Crystal record: La2Pd6B (P-3m1)

The starting structure is a calculated one from the Alexandria database (agm003506471).

We optimised the atoms and lattice with plane-wave r2SCAN in our DFT code, keeping the symmetry. We then ran the hybrid HSE06 (our DFT code) on the result. For comparison we relaxed it with PBEsol (our DFT code) and the machine-learned potential SevenNet-0.

Computing times, on virtual CPUs of a shared AMD EPYC server
Method | k-points | One run
r2SCAN (our DFT code) | 7×7×7 | 62 s on 1 CPU
r2SCAN (VASP) | 7×7×7 | not given
PBEsol (our DFT code) | 7×7×7 | 41 s on 1 CPU
r2SCAN+SOC (our DFT code) | 7×7×7 | 1.7 min on 2 CPUs
HSE06 (our DFT code) | 7×7×7 | 2.8 min on 8 CPUs
HSE12s (our DFT code) | 7×7×7 | 1.8 min on 8 CPUs
SevenNet-0 | n/a | under 1 s on 1 CPU
One run is the wall time to compute the 9-atom cell from scratch, at fixed geometry with those k-points, plus any analysis of its bands, orbitals and charges, which differs between methods.

HSE06 tends to make a metal's bands too wide and its moments too large, so a GGA is often nearer to measurement. The density of states is a broadened average over interpolated bands, and can be 20% or more from the value at the Fermi level itself.

data_La2Pd6B
_symmetry_space_group_name_H-M 'P-3m1'
_symmetry_Int_Tables_number 164
_cell_length_a 5.861
_cell_length_b 5.861
_cell_length_c 5.364
_cell_angle_alpha 90
_cell_angle_beta 90
_cell_angle_gamma 120
loop_
_atom_site_label
_atom_site_fract_x
_atom_site_fract_y
_atom_site_fract_z
B1 0 0 0
Pd1 0.3247 0.1624 0.2631
La1 0.3333 0.6667 0.2326

Property | r2SCAN | HSE06 | PBEsol | SevenNet-0
Formation energy (eV/atom) | −0.729 | n/a | −0.700 | −0.722
Volume per atom (Å³) | 17.73 | n/a | 17.14 | 18.08
Bulk modulus (GPa) | n/a | n/a | 129 | 102
Density of states at E_F (states/eV per atom) | 0.26 | 0.19 | 0.27 | n/a
Shear modulus (GPa) | n/a | n/a | 46 | 22
Debye temperature from elasticity (K) | n/a | n/a | 279 | 196
Highest phonon at Γ (cm⁻¹) | n/a | n/a | 525 | 435

It has no band gap in r2SCAN. It has none in HSE06 or HSE12s either.

At 0 K, PBEsol finds no imaginary vibration at the zone centre, though SevenNet-0 finds it unstable, with imaginary vibration in a supercell of 72 atoms (down to 25i cm⁻¹).